UAgSb2 (P4/nmm)

This crystal was modelled from UCuSb2 (P4/nmm) by replacing Cu by Ag.

How was it computed?
Structure relaxed by PBEsol in our DFT code. Relaxed separately: the hybrid HSE06 (our DFT code).

Computing times, on virtual CPUs of a shared AMD EPYC server
Method | k-points | One run
PBEsol (our DFT code) | 9×9×4 | 2.2 min on 2 CPUs
r2SCAN (our DFT code) | 9×9×4 | 66 s on 4 CPUs
HISS (our DFT code) | 7×7×3 | 3.2 min on 16 CPUs
HSE06 (our DFT code) | 7×7×3 | 2 min on 16 CPUs
One run is the wall time to compute the 8-atom cell from scratch, at fixed geometry with those k-points, plus any analysis of its bands, orbitals and charges, which differs between methods.

In compounds of U, Np and Pu the orbital moment opposes the spin and is usually the larger, so a spin moment doesn't compare with a measured moment. Several 5f metals to which DFT gives moments, such as δ-Pu and UAl2, really have no magnetic order. Spin-orbit coupling is strong in a 5f shell, and a method leaves it out unless its name or settings say otherwise. PBEsol: Without a Hubbard U, the 5f levels lie too near the Fermi level, and PBEsol's volumes for magnetic 5f compounds are typically 4 to 5% below the measured ones. HSE06: A partly filled 5f shell can settle in one of several states, which need not be the lowest, nor the same in every cell. HSE06 tends to make a metal's bands too wide and its moments too large, so a GGA is often nearer to measurement. Bulk UAgSb2 was computed with parallel spins. At its relaxed geometry under PBEsol, the lower of two antiparallel starts ends within 15 meV per magnetic atom, so the true order is left open.

What does the calculation predict?
Formation energy (eV/atom): PBEsol gives −0.170, HSE06 gives −0.659
Spin moment per atom (μB): PBEsol gives 0.62, HSE06 gives 0.70
Volume per atom (Å³): PBEsol gives 23.06, HSE06 gives 25.21
Bulk modulus (GPa): PBEsol gives 87

It has no band gap in PBEsol, and the states at the Fermi level are mainly U f. It has none in HISS or HSE06 either. The hybrid HSE06 in the program VASP has no result, as it failed a test of convergence.

What is known of its stability?
At 0 K, PBEsol finds no imaginary vibration at the zone centre.

Where are the atoms?
The crystal is tetragonal (P4/nmm). Its primitive cell in extended XYZ format, in Å:
8
Lattice="4.295 0 0 0 4.295 0 0 0 9.9993" pbc="T T T"
Ag 2.147 2.147 5
Ag 0 0 5
Sb 2.147 2.147 0
Sb 0 0 0
Sb 0 2.147 3.09
Sb 2.147 0 6.909
U 0 2.147 7.631
U 2.147 0 2.369